Crystal record: WPBi (I4/mmm)

This crystal was derived from MoSbBi (C2/m) by replacing Mo by W, then replacing Sb by P.

VASP relaxed the cell in r2SCAN+rVV10, with PBE PAW potentials (P, W_sv, Bi_d), a 450 eV cutoff, Gaussian smearing of 0.1 eV.

Computing times, on virtual CPUs of a shared Intel Xeon server
Method | k-points | One run
r2SCAN+rVV10 (VASP) | 11×11×11 | 4.3 min on 2 CPUs
r2SCAN (VASP) | 11×11×11 | 5.3 min on 1 CPU
SCAN+rVV10 (VASP) | 11×11×11 | 4.2 min on 2 CPUs
HSE06 (VASP) | 10×10×10 | 65 min on 16 CPUs
One run is the wall time to compute the 6-atom cell from scratch, at fixed geometry with those k-points, plus any analysis of its bands, orbitals and charges, which differs between methods. HSE06 (VASP) takes its exact exchange from every second k-point along each axis.

The cell's proportions changed by 24% as it relaxed. The formation energy's elemental references include orthorhombic P. The density of states is a broadened average over interpolated bands, and can be 20% or more from the value at the Fermi level itself.

The crystal is tetragonal (I4/mmm). Its primitive cell in POSCAR format:
WPBi
1.0
0 2.2878 -2.2878
0 2.2878 2.2878
11.6125 -2.2878 0
W P Bi
2 2 2
Direct
0.2103 0.2103 0.4205
0.7897 0.7897 0.5795
0.3294 0.3294 0.6587
0.6706 0.6706 0.3413
0.0747 0.0747 0.1494
0.9253 0.9253 0.8506

Property | r2SCAN+rVV10
Formation energy (eV/atom) | 0.003
Volume per atom (Å³) | 20.26
Density of states at E_F (states/eV per atom) | 0.48

It has no band gap in r2SCAN+rVV10, and the states at the Fermi level are mainly W d and Bi p. It has none in HSE06 either.